Relaxed structures: HgZn2Te3

Films of HgZn2Te3 with (11-20) faces were cut to different thicknesses. Each has the bulk's composition, and bare surfaces. Indices refer to the conventional cell of the ordered crystal (P3m1). On the cubic axes of the simpler crystal in which Zn and Hg aren't told apart, (11-20) is of the type {110}. The in-plane lattice was held at the bulk's, and all atoms relaxed.

The (11-20) surface of HgZn2Te3 (P3m1), 4.4 Å film, relaxed in PBEsol (VASP):
12
Lattice="10.8003 0 0 0 7.6082 0 0 0 15.1963" pbc="T T F"
Te 7.828 3.636 6.103
Te 0.875 1.032 6.329
Te 4.396 6.193 6.356
Zn 5.518 4.009 7.206
Hg 9.084 1.441 7.252
Zn 2 6.514 7.299
Zn 2 2.71 7.897
Hg 9.084 5.245 7.944
Zn 5.518 0.205 7.99
Te 4.396 2.389 8.84
Te 0.875 4.836 8.867
Te 7.828 7.44 9.093

The (11-20) surface of HgZn2Te3 (P3m1), 6.6 Å film, relaxed in PBEsol (VASP):
18
Lattice="10.8003 0 0 0 7.6082 0 0 0 17.3925" pbc="T T F"
Te 7.939 3.859 6.156
Te 1.08 1.215 6.399
Te 4.465 6.312 6.411
Hg 9.19 1.513 6.893
Zn 5.515 4.027 7.012
Zn 1.985 6.508 7.099
Zn 1.764 2.327 8.696
Te 4.429 2.374 8.696
Te 0.81 4.836 8.696
Hg 8.705 4.788 8.696
Zn 5.202 7.408 8.696
Te 7.847 7.481 8.696
Zn 1.985 6.508 10.294
Zn 5.515 4.027 10.38
Hg 9.19 1.513 10.5
Te 1.08 1.215 10.994
Te 4.465 6.312 10.982
Te 7.939 3.859 11.236

The (11-20) surface of HgZn2Te3 (P3m1), 8.8 Å film, relaxed in PBEsol (VASP):
24
Lattice="10.8003 0 0 0 7.6082 0 0 0 19.5888" pbc="T T F"
Te 7.88 3.782 6.026
Te 1.058 1.229 6.384
Te 4.5 6.32 6.4
Hg 9.184 1.545 6.997
Zn 5.537 4.047 7.094
Zn 2.057 6.585 7.183
Hg 8.89 4.96 8.33
Zn 1.777 2.41 8.6
Zn 5.28 7.498 8.596
Te 4.434 2.423 8.785
Te 0.901 4.927 8.785
Te 7.904 7.533 8.829
Te 0.901 1.122 10.804
Te 7.904 3.729 10.759
Te 4.434 6.227 10.804
Zn 5.28 3.694 10.993
Zn 1.777 6.214 10.989
Hg 8.89 1.156 11.259
Zn 2.057 2.781 12.406
Zn 5.537 0.243 12.495
Hg 9.184 5.35 12.591
Te 4.5 2.516 13.189
Te 1.058 5.033 13.205
Te 7.88 7.586 13.563
